Relaxed structures: PdCu3

In PdCu3, one Cu atom in 24 was replaced by Cr or Bi. All runs used one cell of 32 atoms, in which the atoms and the lattice relaxed.

Cr substituting for Cu in PdCu3 (Pm-3m), 1 in 24, spin-polarized, relaxed in r2SCAN:
{"group": "P4/mmm", "cell": {"a": 7.37, "c": 7.355}, "sites": [["Cr", "1a", 0, 0, 0], ["Cu", "1b", 0, 0, 0.5], ["Cu", "1c", 0.5, 0.5, 0], ["Cu", "1d", 0.5, 0.5, 0.5], ["Cu", "2e", 0, 0.5, 0.5], ["Cu", "2f", 0, 0.5, 0], ["Cu", "8s", 0, 0.2535, 0.2528], ["Cu", "8t", 0.2508, 0.5, 0.2501], ["Pd", "4j", 0.2513, 0.2513, 0], ["Pd", "4k", 0.2509, 0.2509, 0.5]]}

Cr substituting for Cu in PdCu3 (Pm-3m), 1 in 24, spin-polarized, relaxed in PBEsol:
{"group": "P4/mmm", "cell": {"a": 7.32, "c": 7.325}, "sites": [["Cr", "1a", 0, 0, 0], ["Cu", "1b", 0, 0, 0.5], ["Cu", "1c", 0.5, 0.5, 0], ["Cu", "1d", 0.5, 0.5, 0.5], ["Cu", "2e", 0, 0.5, 0.5], ["Cu", "2f", 0, 0.5, 0], ["Cu", "8s", 0, 0.2517, 0.2524], ["Cu", "8t", 0.2507, 0.5, 0.2495], ["Pd", "4j", 0.2497, 0.2497, 0], ["Pd", "4k", 0.251, 0.251, 0.5]]}

Bi substituting for Cu in PdCu3 (Pm-3m), 1 in 24, relaxed in r2SCAN:
{"group": "P4/mmm", "cell": {"a": 7.425, "c": 7.441}, "sites": [["Bi", "1a", 0, 0, 0], ["Cu", "1b", 0, 0, 0.5], ["Cu", "1c", 0.5, 0.5, 0], ["Cu", "1d", 0.5, 0.5, 0.5], ["Cu", "2e", 0, 0.5, 0.5], ["Cu", "2f", 0, 0.5, 0], ["Cu", "8s", 0, 0.2651, 0.2606], ["Cu", "8t", 0.2531, 0.5, 0.2523], ["Pd", "4j", 0.257, 0.257, 0], ["Pd", "4k", 0.2523, 0.2523, 0.5]]}

Bi substituting for Cu in PdCu3 (Pm-3m), 1 in 24, relaxed in PBEsol:
{"group": "P4/mmm", "cell": {"a": 7.386, "c": 7.402}, "sites": [["Bi", "1a", 0, 0, 0], ["Cu", "1b", 0, 0, 0.5], ["Cu", "1c", 0.5, 0.5, 0], ["Cu", "1d", 0.5, 0.5, 0.5], ["Cu", "2e", 0, 0.5, 0.5], ["Cu", "2f", 0, 0.5, 0], ["Cu", "8s", 0, 0.2643, 0.2603], ["Cu", "8t", 0.2531, 0.5, 0.2522], ["Pd", "4j", 0.2567, 0.2567, 0], ["Pd", "4k", 0.2522, 0.2522, 0.5]]}
